Hf2Ir (I4/mmm)

This crystal was derived from Zr2Ir (I4/mmm) by replacing Zr by Hf.

Method
We optimised the atoms and lattice with plane-wave r2SCAN, keeping the symmetry. For comparison we relaxed it with the hybrid HSE06.

Computing times, on virtual CPUs of a shared AMD EPYC server
Method | k-points | One run
r2SCAN | 11×11×11 | 37 s on 1 CPU
r2SCAN+D3(BJ)+SOC | 11×11×11 | 61 s on 1 CPU
HSE06 | 9×9×9 | 28 s on 4 CPUs
One run is the wall time to compute the 3-atom cell from scratch, at fixed geometry with those k-points, plus any analysis of its bands, orbitals and charges, which differs between methods.

The plasma energy is the unscreened one, from the bands' slopes on the Fermi surface, which was sampled on a fine grid of its own, and not on the k-mesh. It is not the plasmon's energy, which is shifted by transitions between bands. Among metals that have been measured, Drude fits to optical data mostly come within 10% of such values for simple and noble metals. They are up to about 40% lower for transition metals and their compounds, and lower still for strongly correlated ones. The mean over directions is a root mean square. Spin-orbit coupling can matter with Hf and Ir: in tests on metals with 5d elements, it lowered the plasma energy by 5% typically and 17% at most. The resistivity is only the part that phonons cause in a perfect, ordered crystal, by the Boltzmann equation with harmonic phonons and no thermal expansion. In tests, half of 74 compounds measured 1.1 to 2 times r2SCAN's value, or 1.2 to 2.1 times PBEsol's, in part from their defects. A quarter measured more, carbides often several times as much, and a few about a third less than was computed. Spin-orbit coupling is left out, and can matter with Hf or Ir: in tests with Ta, W, Re, Ir and Pt, leaving it out put the resistivity 4 to 36% low. The mean over directions is the inverse of the mean conductivity, and is near a polycrystal's value. HSE06 tends to make a metal's bands too wide and its moments too large, so a GGA is often nearer to measurement.

Structure
The crystal is tetragonal (I4/mmm). Its primitive cell in POSCAR format:
Hf2Ir
1.0
0 -3.2436 0
-3.2436 0 0
1.6218 -1.6218 -5.312
Hf Ir
2 1
Direct
0.344 0.656 0.312
0.656 0.344 0.688
0 0 0

Properties
Property | Method and value
Formation energy (eV/atom) | r2SCAN gives −0.706, HSE06 gives −0.736
Volume per atom (Å³) | r2SCAN gives 18.63, HSE06 gives 18.72
Resistivity from phonons at 300 K (mean over directions), in μΩ cm | r2SCAN gives 18.5
Drude plasma energy (mean over directions), in eV | r2SCAN gives 4.10

It has no band gap in r2SCAN, and the states at the Fermi level are mainly Hf d and Ir d. It has none in HSE06 either. PBEsol in a DFT program disagrees on the resistivity from phonons at 300 K (mean over directions), giving 28.1 μΩ cm.

Stability
At 0 K, r2SCAN finds no imaginary vibration in a supercell of 192 atoms.